Relaxed structures: V2Mo2C3

Films of V2Mo2C3 with (001) faces were cut to different thicknesses. Each has the bulk's composition, and bare surfaces. Indices refer to the conventional cell of the ordered crystal (C2/m). The in-plane lattice was held at the bulk's, and all atoms relaxed.

V2Mo2C3 (C2/m), relaxed in PBEsol (Quantum ESPRESSO):
{"group": "C2/m", "cell": {"a": 9.682, "b": 2.954, "c": 5.138, "beta": 99.1}, "sites": [["C", "2a", 0, 0, 0], ["C", "4i", 0.2496, 0, 0.7583], ["Mo", "4i", 0.1281, 0, 0.3698], ["V", "4i", 0.1277, 0.5, 0.8887]]}

The (001) surface of V2Mo2C3 (C2/m), 5.1 Å film, relaxed in r2SCAN (VASP):
7
Lattice="2.9756 0 0 -1.4878 4.882 0 0 0 16.7539" pbc="T T F"
Mo 0 1.767 6.667
C 1.488 3.107 7
V 0 4.302 7.757
C 0 0.823 8.377
V 1.488 2.226 8.997
C 0 3.42 9.754
Mo 1.488 4.76 10.087

The (001) surface of V2Mo2C3 (C2/m), 5.1 Å film, relaxed in PBEsol (Quantum ESPRESSO):
7
Lattice="2.954 0 0 -1.477 4.8411 0 0 0 16.7539" pbc="T T F"
Mo 0 1.757 6.669
C 1.477 3.088 7.002
V 0 4.27 7.778
C 0 0.816 8.377
V 1.477 2.203 8.976
C 0 3.384 9.752
Mo 1.477 4.716 10.085

The (001) surface of V2Mo2C3 (C2/m), 10.2 Å film, relaxed in r2SCAN (VASP):
14
Lattice="2.9756 0 0 -1.4878 4.882 0 0 0 21.8324" pbc="T T F"
Mo 0 1.794 6.654
C 1.488 3.126 6.988
V 0 4.29 7.795
C 0 0.83 8.349
V 1.488 2.176 8.997
C 0 3.486 9.605
Mo 1.488 4.834 10.269
Mo 0 2.515 11.563
C 1.488 3.864 12.227
V 1.488 0.291 12.836
C 0 1.638 13.483
V 1.488 3.059 14.038
C 0 4.224 14.845
Mo 0 0.674 15.178

The (001) surface of V2Mo2C3 (C2/m), 10.2 Å film, relaxed in PBEsol (Quantum ESPRESSO):
14
Lattice="2.954 0 0 -1.477 4.8411 0 0 0 21.8324" pbc="T T F"
Mo 0 1.779 6.674
C 1.477 3.103 7.006
V 0 4.264 7.818
C 0 0.822 8.372
V 1.477 2.161 8.997
C 0 3.451 9.616
Mo 1.477 4.778 10.273
Mo 0 2.51 11.56
C 1.477 3.837 12.216
V 1.477 0.286 12.836
C 0 1.625 13.461
V 1.477 3.024 14.015
C 0 4.185 14.826
Mo 0 0.669 15.159

The (001) surface of V2Mo2C3 (C2/m), 15.2 Å film, relaxed in r2SCAN (VASP):
21
Lattice="2.9756 0 0 -1.4878 4.882 0 0 0 26.9109" pbc="T T F"
Mo 0 1.79 6.639
C 1.488 3.122 6.98
V 0 4.295 7.783
C 0 0.833 8.337
V 1.488 2.178 8.986
C 0 3.482 9.585
Mo 1.488 4.812 10.257
Mo 0 2.558 11.568
C 1.488 3.877 12.214
V 1.488 0.304 12.872
C 0 1.645 13.455
V 1.488 2.986 14.039
C 0 4.295 14.696
Mo 0 0.732 15.343
Mo 0 3.361 16.654
C 1.488 4.69 17.326
V 1.488 1.113 17.925
C 0 2.458 18.574
V 1.488 3.878 19.128
C 1.488 0.168 19.931
Mo 0 1.5 20.271

The (001) surface of V2Mo2C3 (C2/m), 15.2 Å film, relaxed in PBEsol (Quantum ESPRESSO):
21
Lattice="2.954 0 0 -1.477 4.8411 0 0 0 26.9109" pbc="T T F"
Mo 0 1.782 6.682
C 1.477 3.107 7.015
V 0 4.272 7.827
C 0 0.829 8.383
V 1.477 2.166 9.005
C 0 3.451 9.617
Mo 1.477 4.764 10.281
Mo 0 2.549 11.581
C 1.477 3.851 12.225
V 1.477 0.305 12.878
C 0 1.631 13.455
V 1.477 2.958 14.033
C 0 4.253 14.686
Mo 0 0.713 15.329
Mo 0 3.34 16.63
C 1.477 4.653 17.293
V 1.477 1.097 17.906
C 0 2.434 18.528
V 1.477 3.832 19.084
C 1.477 0.156 19.896
Mo 0 1.481 20.229
